Hexagonal Ca2AgHgAs2 from first principles

Ca2AgHgAs2 was built from Ca2AgAuAs2 (P-6m2) by replacing Au by Hg.

How was it computed?
Structure relaxed by r2SCAN in the program VASP. Relaxed separately: PBEsol (Quantum ESPRESSO) and the machine-learned potential MACE-MPA-0.

Computing times, on virtual CPUs of a shared Intel Xeon server
Method | k-points | One run
r2SCAN (VASP) | 10×10×5 | not given
r2SCAN (GPAW) | 10×10×5 | 1.8 min on 8 CPUs
PBEsol (Quantum ESPRESSO) | 10×10×5 | not given
SCAN (VASP) | 10×10×5 | not given
r2SCAN-L (VASP) | 10×10×5 | not given
HSE06 (VASP) | 10×10×6 | not given
MACE-MPA-0 | n/a | under 1 s on 1 CPU
One run is the wall time to compute the 6-atom cell from scratch, at fixed geometry with those k-points, plus any analysis of its bands, orbitals and charges, which differs between methods. HSE06 (VASP) takes its exact exchange from every second k-point along each axis.

A machine-learned potential finds that this structure, once disturbed, distorts and gains at least 56 meV per atom. The density of states is a broadened average over interpolated bands, and can be 20% or more from the value at the Fermi level itself.

Where are the atoms?
The crystal is hexagonal (P-6m2). Its primitive cell in extended XYZ format, in Å:
6
Lattice="4.6377 0 0 -2.3189 4.0164 0 0 0 7.5467" pbc="T T T"
Ca 0 0 1.854
Ca 0 0 5.693
As 0 2.678 3.773
As 2.319 1.339 0
Ag 0 2.678 0
Hg 2.319 1.339 3.773

What does the calculation predict?
Property | r2SCAN | PBEsol | MACE-MPA-0
Formation energy (eV/atom) | −0.705 | −0.640 | −0.614
Volume per atom (Å³) | 23.43 | 22.50 | 23.97
Bulk modulus (GPa) | n/a | n/a | 40
Density of states at E_F (states/eV per atom) | 0.23 | 0.25 | n/a

It has no band gap in r2SCAN. It has none in HSE06 either.

What is known of its stability?
At 0 K, MACE-MPA-0 finds it unstable, with imaginary vibration at the zone centre (down to 45i cm⁻¹).